Hexagonal Au2Mg from first principles

Au2Mg was modelled from Pd2Al (P63/mmc) by replacing Pd by Au, then replacing Al by Mg.

The geometry is from r2SCAN (VASP, 450 eV cutoff) under symmetry constraints. Values from the machine-learned potential SevenNet-l3i5 follow a separate relaxation.

Computing times, on virtual CPUs of a shared Intel Xeon server
Method | k-points | One run
r2SCAN (VASP) | 10×10×7 | 2.2 min on 1 CPU
sX-LDA (VASP) | 8×8×6 | 17 min on 16 CPUs
SevenNet-l3i5 | n/a | under 1 s on 1 CPU
One run is the wall time to compute the 6-atom cell from scratch, at fixed geometry with those k-points, plus any analysis of its bands, orbitals and charges, which differs between methods. sX-LDA (VASP) takes its exact exchange from every second k-point along each axis.

The density of states is a broadened average over interpolated bands, and can be 20% or more from the value at the Fermi level itself.

The crystal is hexagonal (P63/mmc). Its primitive cell in JSON:
{"lattice_angstrom": [[4.6057, 0.0, 0.0], [-2.3028, 3.9887, 0.0], [0.0, 0.0, 5.6782]], "species": ["Mg", "Mg", "Au", "Au", "Au", "Au"], "fractional": [[0.3333, 0.6667, 0.75], [0.6667, 0.3333, 0.25], [0.0, 0.0, 0.0], [0.0, 0.0, 0.5], [0.3333, 0.6667, 0.25], [0.6667, 0.3333, 0.75]]}

At 0 K, SevenNet-l3i5 finds a vibration that is very soft or unstable.

Property | Method and value
Formation energy (eV/atom) | r2SCAN gives −0.467, SevenNet-l3i5 gives −0.472
Volume per atom (Å³) | r2SCAN gives 17.39, SevenNet-l3i5 gives 17.96
Bulk modulus (GPa) | SevenNet-l3i5 gives 95
Density of states at E_F (states/eV per atom) | r2SCAN gives 0.29

It has no band gap in r2SCAN, and the states at the Fermi level are mainly Au d, Au p and Au s. It has none in sX-LDA either. VdW-DF2 in the program VASP has no result, as it relaxes the parent to another structure.